Crystal record: Cs6FeZnCl10 (I-42m)

This crystal was derived from Cs6CoZnCl10 (I-42m; itself made from Cs3ZnCl5 by substitution) by replacing Co by Fe.

We optimised the atoms and lattice with plane-wave PBEsol in VASP, keeping the symmetry. For comparison we relaxed it with the machine-learned potential PET-OMat-S.

Computing times, on virtual CPUs of a shared server
Method | k-points | One run
PBEsol (VASP) | 5×5×5 | 5.8 min on 16 CPUs
PET-OMat-S | n/a | under 1 s on 1 CPU
One run is the wall time to compute the 18-atom cell from scratch, at fixed geometry with those k-points, plus any analysis of its bands, orbitals and charges, which differs between methods.

PBEsol often misses the gap of magnetic compounds like this one. The spins were started parallel, and another order may lie lower.

The crystal is tetragonal (I-42m). Its primitive cell in fractional coordinates:
a, b, c = 9.656, 9.656, 9.656 Å; α, β, γ = 123.59°, 123.59°, 83.89°
Cl 0.7341 0.4526 0
Cl 0.4526 0.7341 0
Cl 0.7662 0.0477 0
Cl 0.75 0.25 0.5
Cl 0.9523 0.9523 0.7185
Cl 0.5474 0.5474 0.2815
Cl 0.2338 0.2338 0.2815
Cl 0.0477 0.7662 0
Cl 0.2659 0.2659 0.7185
Cl 0.25 0.75 0.5
Fe 0.5 0.5 0
Zn 0 0 0
Cs 0.9134 0.9134 0.3268
Cs 0.0866 0.4134 0
Cs 0 0.5 0.5
Cs 0.5866 0.5866 0.6732
Cs 0.5 0 0.5
Cs 0.4134 0.0866 0

Zn has 4 Cl at 2.26 Å; Fe has 4 Cl at 2.26 Å.

Method | Formation energy (eV/atom) | Spin moment per atom (μB) | Volume per atom (Å³) | Bulk modulus (GPa)
PBEsol | −1.713 | 0.22 | 33.24 | n/a
PET-OMat-S | −1.850 | n/a | 36.77 | 11

It has no band gap in PBEsol.

At 0 K, PET-OMat-S finds no imaginary vibration at the zone centre.